Relaxed structures: ZrRuO4

One point defect at a time was put into ZrRuO4: Ru vacancy; Zr vacancy. The perfect cell has 24 atoms. Its lattice was held, and the atoms relaxed.

ZrRuO4 (Cmmm), spin-polarized, relaxed in PBE:
{"group": "Cmmm", "cell": {"a": 6.673, "b": 6.721, "c": 3.212}, "sites": [["O", "4g", 0.2012, 0.5, 0], ["O", "4j", 0, 0.1821, 0.5], ["Ru", "2a", 0, 0, 0], ["Zr", "2c", 0, 0.5, 0.5]]}

A neutral Ru vacancy in ZrRuO4 (Cmmm), 24-atom cell, spin-polarized, relaxed in PBE:
{"group": "Pmmm", "cell": {"a": 6.424, "b": 6.673, "c": 6.721}, "sites": [["O", "2m", 0, 0.3068, 0], ["O", "2n", 0, 0.2023, 0.5], ["O", "2o", 0.5, 0.2949, 0], ["O", "2p", 0.5, 0.2076, 0.5], ["O", "4w", 0.2989, 0, 0.1963], ["O", "4x", 0.2492, 0.5, 0.3232], ["Ru", "1b", 0.5, 0, 0], ["Ru", "1g", 0, 0.5, 0.5], ["Ru", "1h", 0.5, 0.5, 0.5], ["Zr", "2j", 0.249, 0, 0.5], ["Zr", "2k", 0.2345, 0.5, 0]]}

A neutral Zr vacancy in ZrRuO4 (Cmmm), 24-atom cell, spin-polarized, relaxed in PBE:
23
Lattice="-6.4243 0 0 0 0 -6.673 0 -6.7214 0" pbc="T T T"
O -6.247 -3.361 -5.122
O -3.363 -3.361 -5.132
O -3.213 0 -4.683
O -0.015 0 -4.675
O -4.808 -4.634 -3.337
O -1.601 -4.589 -3.337
Ru -3.199 -3.361 -3.337
Ru -0.007 -3.361 -3.337
O -4.808 -2.087 -3.337
O -1.601 -2.133 -3.337
Zr -4.828 0 -3.337
Zr -1.614 0 -3.337
O -3.213 0 -1.99
O -0.015 0 -1.998
O -6.247 -3.361 -1.551
O -3.363 -3.361 -1.541
O -1.608 -5.593 0
O -4.846 -5.462 0
Zr -4.787 -3.361 0
O -4.846 -1.259 0
O -1.608 -1.129 0
Ru -3.155 0 0
Ru -0.068 0 0
